Trigonal K3NaAg8 from first principles

This crystal was derived from KAu2 (P63/mmc) by replacing 25% of the K by Na in an ordered pattern, then replacing Au by Ag.

Method
The geometry is from PBE (GPAW, 550 eV cutoff) under symmetry constraints. Values from the machine-learned potential PET-OMat-S follow a separate relaxation.

Computing times, on virtual CPUs of a shared server
Method | k-points | One run
PBE (GPAW) | 6×6×3 | 2.2 min on 4 CPUs
PET-OMat-S | n/a | under 1 s on 1 CPU
One run is the wall time to compute the 12-atom cell from scratch, at fixed geometry with those k-points, plus any analysis of its bands, orbitals and charges, which differs between methods.

The density of states is a broadened average over interpolated bands, and can be 20% or more from the value at the Fermi level itself.

Structure
The crystal is trigonal (P3m1). Its primitive cell in extended XYZ format, in Å:
12
Lattice="5.8526 0 0 -2.9263 5.0685 0 0 0 9.7909" pbc="T T T"
Na 0 3.379 5.507
K 2.926 1.689 0.606
K 2.926 1.689 4.317
K 0 3.379 9.135
Ag 1.457 0.841 7.285
Ag 1.462 4.223 2.503
Ag -1.462 4.223 2.503
Ag 2.926 3.386 7.285
Ag 4.395 0.841 7.285
Ag 0 1.691 2.503
Ag 0 0 4.907
Ag 0 0 0.012

Properties
Property | Method and value
Formation energy (eV/atom) | PBE gives −0.028, PET-OMat-S gives −0.032
Volume per atom (Å³) | PBE gives 24.20, PET-OMat-S gives 24.18
Bulk modulus (GPa) | PET-OMat-S gives 31
Density of states within 0.4 eV of E_F (states/eV per atom) | PBE gives 0.29

It has no band gap in PBE, and the states at the Fermi level are mainly Ag p, Ag s and Ag d.

Stability
At 0 K, PET-OMat-S finds no imaginary vibration in a supercell of 48 atoms.